Relaxed structures: LaRu2P2

Films of LaRu2P2 with (101) faces were cut to different thicknesses. Each has the bulk's composition, and bare surfaces. Indices refer to the conventional cell of the ordered crystal (I4/mmm). The in-plane lattice was held at the bulk's, and all atoms relaxed.

The (101) surface of LaRu2P2 (I4/mmm), 3.8 Å film, relaxed in PBEsol (Quantum ESPRESSO):
5
Lattice="4.0134 0 0 -2.0067 5.6617 0 0 0 15.7042" pbc="T T F"
P 2.007 0.501 6.644
Ru 0 1.479 6.94
La 2.007 4.234 7.852
Ru 2.007 1.327 8.764
P 0 2.306 9.06

The (101) surface of LaRu2P2 (I4/mmm), 7.5 Å film, relaxed in PBEsol (Quantum ESPRESSO):
10
Lattice="4.0134 0 0 -2.0067 5.6617 0 0 0 19.4608" pbc="T T F"
P 2.007 1.074 6.529
Ru 0 1.931 7.099
La 2.007 4.303 7.636
Ru 2.007 1.148 8.868
P 0 2.193 9.342
P 0 4.847 10.118
Ru 0 0.231 10.593
La 2.007 2.738 11.824
Ru 0 5.109 12.361
P 0 0.305 12.931
